Crystal record: Pd3PtSn8 (Pm-3m)

This crystal was derived from PtSn2 (Fm-3m) by replacing 75% of the Pt by Pd in an ordered pattern.

VASP relaxed the cell in r2SCAN, with PBE PAW potentials (Pd, Sn_d, Pt), a 450 eV cutoff, Gaussian smearing of 0.1 eV. A copy was also relaxed with PBEsol (VASP), the machine-learned potential PET-MAD-S 1.6 and r2SCAN-L (VASP).

Computing times, on virtual CPUs of a shared Intel Xeon server
Method | k-points | One run
r2SCAN (VASP) | 5×5×5 | 4.1 min on 1 CPU
PBEsol (VASP) | 5×5×5 | 2.2 min on 1 CPU
LAK (VASP) | 5×5×5 | 4.7 min on 2 CPUs
r2SCAN-L (VASP) | 5×5×5 | 2.4 min on 2 CPUs
PET-MAD-S 1.6 | n/a | under 1 s on 1 CPU
One run is the wall time to compute the 12-atom cell from scratch, at fixed geometry with those k-points, plus any analysis of its bands, orbitals and charges, which differs between methods.

r2SCAN: This metal's shear constants change too much with the k-mesh or smearing to give. r2SCAN-L is an orbital-free form of r2SCAN, which takes the density's Laplacian in place of the kinetic energy density. The density of states is a broadened average over interpolated bands, and can be 20% or more from the value at the Fermi level itself.

Property | r2SCAN | PBEsol | PET-MAD-S 1.6 | r2SCAN-L
Formation energy (eV/atom) | −0.362 | −0.440 | −0.370 | −0.319
Volume per atom (Å³) | 22.84 | 22.43 | 22.95 | 23.28
Bulk modulus (GPa) | 92 | 95 | 81 | n/a
Density of states within 0.4 eV of E_F (states/eV per atom) | 0.39 | 0.41 | n/a | 0.41

It has no band gap in r2SCAN, and the states at the Fermi level are mainly Sn p, Pd d and Sn s.

At 0 K, PBEsol finds no imaginary vibration at the zone centre.

Cubic, Pm-3m (No. 221), with a = 6.496 Å
Sn 8g (0.250, 0.250, 0.250)
Pd 3d (0, 0, 1/2)
Pt 1b (1/2, 1/2, 1/2)